Relaxed structures: Ga3AsSb2

A uniaxial stress strained Ga3AsSb2 along [100]. Positive strain is tensile. Indices refer to the conventional cell of the ordered crystal (Imm2). On the cubic axes of the simpler crystal in which As and Sb aren't told apart, [100] is of the type <110>. The atoms and the rest of the lattice relaxed, so that the only stress is the imposed one.

Ga3AsSb2 (Imm2), -0.8% uniaxial strain along [100], relaxed in PBE:
{"group": "Imm2", "cell": {"a": 4.257, "b": 12.857, "c": 6.068}, "sites": [["As", "2b", 0, 0.5, 0.2505], ["Ga", "2a", 0, 0, 0.9794], ["Ga", "4d", 0, 0.3422, 0.0113], ["Sb", "4d", 0, 0.1657, 0.2488]]}

Ga3AsSb2 (Imm2), -1.6% uniaxial strain along [100], relaxed in PBE:
{"group": "Imm2", "cell": {"a": 4.223, "b": 12.86, "c": 6.087}, "sites": [["As", "2b", 0, 0.5, 0.25], ["Ga", "2a", 0, 0, 0.9798], ["Ga", "4d", 0, 0.3421, 0.0119], ["Sb", "4d", 0, 0.1656, 0.2482]]}

Ga3AsSb2 (Imm2), -2.4% uniaxial strain along [100], relaxed in PBE:
{"group": "Imm2", "cell": {"a": 4.189, "b": 12.862, "c": 6.107}, "sites": [["As", "2b", 0, 0.5, 0.2494], ["Ga", "2a", 0, 0, 0.9802], ["Ga", "4d", 0, 0.3421, 0.0125], ["Sb", "4d", 0, 0.1656, 0.2476]]}

Ga3AsSb2 (Imm2), -2.4% uniaxial strain along [100], other dimensions held, relaxed in PBE:
{"group": "Imm2", "cell": {"a": 4.189, "b": 12.855, "c": 6.048}, "sites": [["As", "2b", 0, 0.5, 0.2497], ["Ga", "2a", 0, 0, 0.9802], ["Ga", "4d", 0, 0.3421, 0.0126], ["Sb", "4d", 0, 0.1657, 0.2475]]}
